Relaxed structures: Zr2Ga

Films of Zr2Ga with (100) faces were cut to different thicknesses. Each has the bulk's composition, and bare surfaces. The in-plane lattice was held at the bulk's, and all atoms relaxed.

The (100) surface of Zr2Ga (I4/mcm), 6.6 Å film, relaxed in PBEsol:
12
Lattice="6.6245 0 0 0 5.3885 0 0 0 18.3434" pbc="T T F"
Zr 0.979 0 6.871
Zr 5.646 2.694 6.871
Ga 3.312 1.347 7.335
Ga 3.312 4.041 7.335
Zr 5.517 0 8.657
Zr 1.108 2.694 8.657
Zr 2.204 0 9.686
Zr 4.42 2.694 9.686
Ga 0 1.347 11.008
Ga 0 4.041 11.008
Zr 4.291 0 11.473
Zr 2.333 2.694 11.473

The (100) surface of Zr2Ga (I4/mcm), 9.9 Å film, relaxed in PBEsol:
18
Lattice="6.6245 0 0 0 5.3885 0 0 0 21.6556" pbc="T T F"
Zr 1.019 0 6.776
Zr 5.606 2.694 6.776
Ga 3.312 1.347 7.453
Ga 3.312 4.041 7.453
Zr 5.585 0 8.562
Zr 1.039 2.694 8.562
Zr 2.244 0 9.786
Zr 4.38 2.694 9.786
Ga 0 1.347 10.828
Ga 0 4.041 10.828
Zr 4.38 0 11.869
Zr 2.244 2.694 11.869
Zr 1.039 0 13.093
Zr 5.585 2.694 13.093
Ga 3.312 1.347 14.203
Ga 3.312 4.041 14.203
Zr 5.606 0 14.88
Zr 1.019 2.694 14.88

The (100) surface of Zr2Ga (I4/mcm), 13.2 Å film, relaxed in PBEsol:
24
Lattice="6.6245 0 0 0 5.3885 0 0 0 24.9679" pbc="T T F"
Zr 0.998 0 6.805
Zr 5.626 2.694 6.805
Ga 3.312 1.347 7.428
Ga 3.312 4.041 7.428
Zr 5.585 0 8.581
Zr 1.04 2.694 8.581
Zr 2.231 0 9.762
Zr 4.394 2.694 9.762
Ga 0 1.347 10.877
Ga 0 4.041 10.877
Zr 4.333 0 11.825
Zr 2.291 2.694 11.825
Zr 1.021 0 13.143
Zr 5.604 2.694 13.143
Ga 3.312 1.347 14.091
Ga 3.312 4.041 14.091
Zr 5.543 0 15.206
Zr 1.082 2.694 15.206
Zr 2.273 0 16.387
Zr 4.352 2.694 16.387
Ga 0 1.347 17.54
Ga 0 4.041 17.54
Zr 4.311 0 18.163
Zr 2.314 2.694 18.163
